Relaxed structures: Pd4Au3Al

One point defect at a time was put into Pd4Au3Al: Pd vacancy; Au vacancy (next to 4 Al and 8 Pd). The perfect cell has 32 atoms. Its lattice was held, and the atoms relaxed.

A neutral Pd vacancy in Pd4Au3Al (I4/mmm), 32-atom cell, relaxed in r2SCAN:
31
Lattice="2.0646 2.0646 -7.3572 -8.2586 0 0 0 8.2586 0" pbc="T T T"
Al -4.182 4.146 -7.353
Al 0.053 4.125 -7.35
Au -2.085 6.48 -7.241
Au -2.037 10.028 -7.24
Pd -2.061 4.125 -5.788
Pd -4.148 2.06 -5.646
Pd 0.026 2.064 -5.581
Pd -6.196 4.125 -5.583
Pd -4.155 6.195 -5.583
Pd 0.021 6.203 -5.632
Pd -6.198 8.265 -5.624
Au -2.053 6.228 -3.79
Au -2.087 2.042 -3.744
Au -4.085 4.077 -3.68
Au -0.046 4.134 -3.672
Au -6.213 6.209 -3.685
Au -4.093 8.305 -3.702
Au -0.038 8.259 -3.691
Au -6.157 2.051 -3.645
Pd -4.106 6.193 -1.881
Pd -0.01 2.064 -1.781
Pd -0.023 6.195 -1.759
Pd -6.156 4.131 -1.736
Pd -2.1 4.118 -1.696
Pd -6.154 8.255 -1.688
Pd -2.101 8.268 -1.741
Pd -4.125 2.06 -1.514
Au -0.023 0.016 -0.016
Au -8.24 4.115 -0.012
Al -6.237 6.183 -0.03
Al -2.029 6.191 -0.027

A neutral Pd vacancy in Pd4Au3Al (I4/mmm), 32-atom cell, relaxed in PBEsol:
31
Lattice="2.0425 2.0425 -7.3437 -8.1698 0 0 0 8.1698 0" pbc="T T T"
Al 0.038 4.085 -7.339
Au -2.056 6.361 -7.244
Au -2.022 9.973 -7.245
Pd -2.04 4.082 -5.728
Pd -4.103 2.038 -5.614
Pd 0.023 2.04 -5.565
Pd -6.129 4.081 -5.566
Pd -4.108 6.13 -5.569
Pd 0.02 6.134 -5.6
Pd -6.13 8.175 -5.597
Au -2.036 6.161 -3.768
Au -2.062 2.017 -3.733
Au -4.049 4.045 -3.671
Au -0.037 4.088 -3.666
Au -6.139 6.14 -3.674
Au -4.05 8.205 -3.695
Au -0.037 8.17 -3.688
Au -6.098 2.031 -3.643
Pd -4.065 6.128 -1.854
Pd -0.011 2.041 -1.783
Pd -0.019 6.13 -1.766
Pd -2.071 8.175 -1.751
Pd -6.098 4.086 -1.743
Pd -2.071 4.078 -1.719
Pd -6.096 8.167 -1.712
Pd -4.078 2.038 -1.573
Au -0.018 0.012 -0.013
Al -6.164 2.055 0
Au -8.158 4.074 -0.01
Al -6.154 6.119 -0.018
Al -2.02 6.123 -0.013

A neutral Au vacancy (next to 4 Al and 8 Pd) in Pd4Au3Al (I4/mmm), 32-atom cell, relaxed in r2SCAN:
{"group": "C2/m", "cell": {"a": 11.679, "b": 11.679, "c": 7.915, "beta": 111.65}, "sites": [["Al", "4g", 0, 0.2514, 0], ["Al", "4i", 0.2486, 0.5, 0.9997], ["Au", "2b", 0, 0.5, 0], ["Au", "4e", 0.25, 0.25, 0], ["Au", "4i", 0.1214, 0, 0.4958], ["Au", "4i", 0.129, 0.5, 0.5034], ["Au", "8j", 0.1253, 0.247, 0.5017], ["Pd", "8j", 0.0653, 0.1194, 0.7827], ["Pd", "8j", 0.0655, 0.3743, 0.7608], ["Pd", "8j", 0.1735, 0.1195, 0.2174], ["Pd", "8j", 0.1852, 0.3746, 0.2383]]}

A neutral Au vacancy (next to 4 Al and 8 Pd) in Pd4Au3Al (I4/mmm), 32-atom cell, relaxed in PBEsol:
{"group": "C2/m", "cell": {"a": 11.554, "b": 11.554, "c": 7.891, "beta": 111.47}, "sites": [["Al", "4g", 0, 0.2507, 0], ["Al", "4i", 0.2494, 0.5, 0.9998], ["Au", "2b", 0, 0.5, 0], ["Au", "4e", 0.25, 0.25, 0], ["Au", "4i", 0.1219, 0, 0.497], ["Au", "4i", 0.1286, 0.5, 0.5032], ["Au", "8j", 0.1253, 0.2473, 0.5016], ["Pd", "8j", 0.0648, 0.12, 0.7786], ["Pd", "8j", 0.0651, 0.3743, 0.7594], ["Pd", "8j", 0.1753, 0.1201, 0.2219], ["Pd", "8j", 0.1854, 0.3746, 0.2397]]}
